Crystal record: Pb2Zn2SeTe3 (Pmm2)

Pb2Zn2SeTe3 was modelled from Pb2Cd2SeTe3 (Pmm2; itself made from PbTe by substitution) by replacing Cd by Zn.

Structure relaxed by r2SCAN in the program VASP. Relaxed separately: PBEsol (VASP) and the machine-learned potential PET-MAD-S 1.6.

Computing times, on virtual CPUs of a shared Intel Xeon server
Method | k-points | One run
r2SCAN (VASP) | 9×6×5 | not given
PBEsol (VASP) | 9×6×5 | not given
TASK (GPAW) | 9×6×5 | 5.3 min on 6 CPUs
HSE06 (VASP) | 5×4×3 | not given
PET-MAD-S 1.6 | n/a | under 1 s on 1 CPU
One run is the wall time to compute the 8-atom cell from scratch, at fixed geometry with those k-points, plus any analysis of its bands, orbitals and charges, which differs between methods.

A machine-learned potential finds that this structure, once disturbed, distorts and gains at least 96 meV per atom.

The crystal is orthorhombic (Pmm2). Its primitive cell in JSON:
{"lattice_angstrom": [[4.1669, 0.0, 0.0], [0.0, 6.2064, 0.0], [0.0, 0.0, 8.6486]], "species": ["Se", "Zn", "Zn", "Te", "Te", "Te", "Pb", "Pb"], "fractional": [[0.5, 0.5, 0.8017], [0.5, 0.0, 0.2421], [0.0, 0.5, 0.9817], [0.0, 0.0, 0.0246], [0.0, 0.0, 0.463], [0.5, 0.5, 0.2323], [0.0, 0.5, 0.4993], [0.5, 0.0, 0.7553]]}

Property | r2SCAN | PBEsol | PET-MAD-S 1.6
Formation energy (eV/atom) | −0.365 | −0.262 | −0.386
Volume per atom (Å³) | 27.96 | 26.61 | 28.14

It has no band gap in r2SCAN.

At 0 K, PET-MAD-S 1.6 finds it unstable, with imaginary vibration at the zone centre (down to 103i cm⁻¹).